Tetragonal TaGeAs from first principles

This crystal was built from NbGeAs (I4mm) by replacing Nb by Ta.

Method
Our DFT code relaxed the cell in r2SCAN, with our DFT code's soft PAW datasets, plane waves to 500 eV, Gaussian smearing of 0.1 eV. That geometry also served for RPA@r2SCAN (VASP). A copy was also relaxed with the hybrid HSE06 (our DFT code) and PBEsol (our DFT code).

Computing times, on virtual CPUs of a shared AMD EPYC server
Method | k-points | One run
r2SCAN (our DFT code) | 12×12×12 | 48 s on 1 CPU
r2SCAN (VASP) | 12×12×12 | not given
PBEsol (our DFT code) | 12×12×12 | 26 s on 1 CPU
r2SCAN+SOC (VASP) | 12×12×12 | not given
TM (VASP) | 12×12×12 | not given
HSE06 (our DFT code) | 10×10×10 | 41 s on 4 CPUs
RPA@r2SCAN (VASP) | n/a | not given
One run is the wall time to compute the 3-atom cell from scratch, at fixed geometry with those k-points, plus any analysis of its bands, orbitals and charges, which differs between methods. The RPA's time for a cell covers about twenty starts of its program, on the primitive cell and several k-meshes, which count as one run.

The RPA's numerical error is about 5 meV per atom in a crystal with a clear gap and 15 in one without, or at times three times that, so it doesn't resolve smaller differences. HSE06 tends to make a metal's bands too wide and its moments too large, so a GGA is often nearer to measurement. The density of states is a broadened average over interpolated bands, and can be 20% or more from the value at the Fermi level itself.

Structure
data_TaGeAs
_symmetry_space_group_name_H-M 'I4mm'
_symmetry_Int_Tables_number 107
_cell_length_a 3.396
_cell_length_b 3.396
_cell_length_c 8.482
_cell_angle_alpha 90
_cell_angle_beta 90
_cell_angle_gamma 90
loop_
_atom_site_label
_atom_site_fract_x
_atom_site_fract_y
_atom_site_fract_z
Ge1 0 0 0.6668
As1 0 0 0.3447
Ta1 0 0 0.9998

Stability
At 0 K, r2SCAN finds no imaginary vibration at the zone centre.

Properties
Property | r2SCAN | HSE06 | PBEsol | RPA@r2SCAN
Formation energy (eV/atom) | −0.216 | −0.306 | −0.328 | −0.265
Volume per atom (Å³) | 16.30 | 16.16 | 16.03 | n/a
Bulk modulus (GPa) | n/a | 159 | 158 | n/a
Density of states at E_F (states/eV per atom) | 0.39 | 0.32 | 0.41 | n/a
Shear modulus (GPa) | n/a | 110 | 110 | n/a
Debye temperature from elasticity (K) | n/a | 407 | 407 | n/a
Highest phonon at Γ (cm⁻¹) | 237 | n/a | 241 | n/a

It has no band gap in r2SCAN. It has none in HSE06 either.